Monoclinic Bi4Se7S from first principles

This crystal was built from BiSe2 (C2/m) by replacing 12.5% of the Se by S in an ordered pattern.

HSE06+D3: hybrid DFT (VASP), gave the structure
r2SCAN+D3(BJ): meta-GGA DFT (VASP), relaxed for itself
PET-OMAD-S+D3(BJ): machine-learned potential, relaxed for itself

Computing times, on virtual CPUs of a shared Intel Xeon server
Method | k-points | One run
HSE06+D3 (VASP) | 3×3×3 | 14 min on 16 CPUs
r2SCAN+D3(BJ) (VASP) | 6×6×6 | 3.5 min on 12 CPUs
r2SCAN+rVV10 (VASP) | 6×6×6 | 8.2 min on 2 CPUs
rMS-RPBEl (VASP) | 6×6×6 | 14 min on 4 CPUs
PET-OMAD-S+D3(BJ) | n/a | under 1 s on 1 CPU
One run is the wall time to compute the 12-atom cell from scratch, at fixed geometry with those k-points, plus any analysis of its bands, orbitals and charges, which differs between methods. Semilocal runs correct the energies, forces and stresses of HSE06+D3 (VASP) for a coarse k-mesh, and a single run's time leaves them out.

Spin-orbit coupling is left out of the properties listed below, though the crystal holds Bi. The formation energy's elemental references include the S8 molecule. HSE06+D3 (VASP): In tests on layered crystals, this functional mostly had a layer's own lattice within 1%, but put the layers 2 to 3% too far apart. The HSE06+D3 k-mesh is coarse, which can put its gap about 0.1 eV off.

The crystal is monoclinic (Cm). Its primitive cell in POSCAR format:
Bi4Se7S
1.0
0 -4.1403 0
-8.3025 2.0702 -0.0087
-0.9379 2.0702 -9.5961
S Se Bi
1 7 4
Direct
0.8367 0.5233 0.1502
0.1546 0.4709 0.8382
0.7091 0.0749 0.3433
0.2918 0.9286 0.655
0.586 0.627 0.5449
0.4143 0.3771 0.4516
0.5383 0.1286 0.9481
0.4644 0.8649 0.0638
0.8889 0.1775 0.6002
0.1114 0.8253 0.3975
0.8019 0.6924 0.9115
0.2026 0.3095 0.0956

Property | HSE06+D3 | r2SCAN+D3(BJ) | PET-OMAD-S+D3(BJ)
Band gap (eV) | 1.36 | 0.98 | n/a
Formation energy (eV/atom) | n/a | −0.354 | −0.326
Volume per atom (Å³) | 27.49 | 27.41 | 24.54
Harmonic-mean hole mass (m_e) | n/a | 0.26 | n/a

Rev-vdW-DF2 in the program VASP disagrees on the band gap, giving 0.59 eV.

At 0 K, PET-OMAD-S+D3(BJ) finds a vibration that is very soft or unstable.